Ba2Mg3Si (R-3m)

This crystal was derived from Ba2Mg3Al (R-3m) by replacing Al by Si.

Method
We optimised the atoms and lattice with plane-wave PBEsol in our DFT code, keeping the symmetry. For comparison we relaxed it with the hybrid HSE06 (our DFT code).

Computing times, on virtual CPUs of a shared AMD EPYC server
Method | k-points | One run
PBEsol (our DFT code) | 7×7×7 | 24 s on 1 CPU
r2SCAN (our DFT code) | 7×7×7 | 39 s on 1 CPU
mBEEF (VASP) | 7×7×7 | not given
HSEsol (our DFT code) | 6×6×6 | 41 s on 4 CPUs
HSE06 (our DFT code) | 6×6×6 | 45 s on 4 CPUs
One run is the wall time to compute the 6-atom cell from scratch, at fixed geometry with those k-points, plus any analysis of its bands, orbitals and charges, which differs between methods.

The plasma energy is the unscreened one, from the bands' slopes on the Fermi surface, which was sampled on a fine grid of its own, and not on the k-mesh. It is not the plasmon's energy, which is shifted by transitions between bands. Among metals that have been measured, Drude fits to optical data mostly come within 10% of such values for simple and noble metals. They are up to about 40% lower for transition metals and their compounds, and lower still for strongly correlated ones. The mean over directions is a root mean square, and can be far from the value in any one direction: here the values in the basal plane and along c differ by a factor of up to 1.6. The resistivity is only the part that phonons cause in a perfect, ordered crystal, by the Boltzmann equation with harmonic phonons and no thermal expansion. In tests, half of 74 compounds measured 1.1 to 2 times r2SCAN's value, or 1.2 to 2.1 times PBEsol's, in part from their defects. A quarter measured more, carbides often several times as much, and a few about a third less than was computed. The mean over directions is the inverse of the mean conductivity, and is near a polycrystal's value. HSE06 tends to make a metal's bands too wide and its moments too large, so a GGA is often nearer to measurement.

Structure
The crystal is trigonal (R-3m). Its primitive cell in extended XYZ format, in Å:
6
Lattice="3.0391 1.7546 5.2975 -3.0391 1.7546 5.2975 0 -3.5093 5.2975" pbc="T T T"
Mg 0 -1.755 2.649
Mg 1.52 0.877 2.649
Mg -1.52 0.877 2.649
Si 0 0 0
Ba 0 0 5.809
Ba 0 0 10.083

Properties
Formation energy (eV/atom): PBEsol gives −0.161, HSE06 gives −0.116
Volume per atom (Å³): PBEsol gives 28.25, HSE06 gives 29.59
Resistivity from phonons at 300 K (mean over directions), in μΩ cm: PBEsol gives 53.8
Drude plasma energy (mean over directions), in eV: PBEsol gives 3.61

It has no band gap in PBEsol, and the states at the Fermi level are mainly Ba d, Mg p and Si p. It has none in HSEsol or HSE06 either.

Stability
At 0 K, PBEsol finds no imaginary vibration in a supercell of 48 atoms.